Relaxed structures: Sr2TiRuO6

Biaxial strain was applied to Sr2TiRuO6 in the (001) plane. Positive strain is tensile. The atoms and the rest of the lattice relaxed, so that the only stress is the imposed one.

Sr2TiRuO6 (P4/mbm), -2% biaxial strain in the (001) plane, spin-polarized, relaxed in PBE (VASP):
{"group": "P4/mbm", "cell": {"a": 5.439, "c": 8.101}, "sites": [["O", "4e", 0, 0, 0.2536], ["O", "4g", 0.2002, 0.2998, 0], ["O", "4h", 0.219, 0.719, 0.5], ["Ru", "2a", 0, 0, 0], ["Sr", "4f", 0, 0.5, 0.2556], ["Ti", "2b", 0, 0, 0.5]]}

Sr2TiRuO6 (P4/mbm), -1% biaxial strain in the (001) plane, spin-polarized, relaxed in PBE (VASP):
{"group": "P4/mbm", "cell": {"a": 5.495, "c": 8.037}, "sites": [["O", "4e", 0, 0, 0.2536], ["O", "4g", 0.203, 0.297, 0], ["O", "4h", 0.2256, 0.7256, 0.5], ["Ru", "2a", 0, 0, 0], ["Sr", "4f", 0, 0.5, 0.2561], ["Ti", "2b", 0, 0, 0.5]]}

Sr2TiRuO6 (P4/mbm), +1% biaxial strain in the (001) plane, spin-polarized, relaxed in PBE (VASP):
{"group": "P4/mbm", "cell": {"a": 5.606, "c": 7.925}, "sites": [["O", "4e", 0, 0, 0.2534], ["O", "4g", 0.2064, 0.2936, 0], ["O", "4h", 0.2366, 0.7366, 0.5], ["Ru", "2a", 0, 0, 0], ["Sr", "4f", 0, 0.5, 0.2568], ["Ti", "2b", 0, 0, 0.5]]}

Sr2TiRuO6 (P4/mbm), +2% biaxial strain in the (001) plane, spin-polarized, relaxed in PBE (VASP):
{"group": "P4/mbm", "cell": {"a": 5.661, "c": 7.875}, "sites": [["O", "4e", 0, 0, 0.2534], ["O", "4g", 0.2086, 0.2914, 0], ["O", "4h", 0.2392, 0.7392, 0.5], ["Ru", "2a", 0, 0, 0], ["Sr", "4f", 0, 0.5, 0.2569], ["Ti", "2b", 0, 0, 0.5]]}

Sr2TiRuO6 (P4/mbm), +2% biaxial strain in the (001) plane, other dimensions held, spin-polarized, relaxed in PBE (VASP):
{"group": "P4/mbm", "cell": {"a": 5.661, "c": 7.978}, "sites": [["O", "4e", 0, 0, 0.2533], ["O", "4g", 0.2074, 0.2926, 0], ["O", "4h", 0.239, 0.739, 0.5], ["Ru", "2a", 0, 0, 0], ["Sr", "4f", 0, 0.5, 0.2567], ["Ti", "2b", 0, 0, 0.5]]}
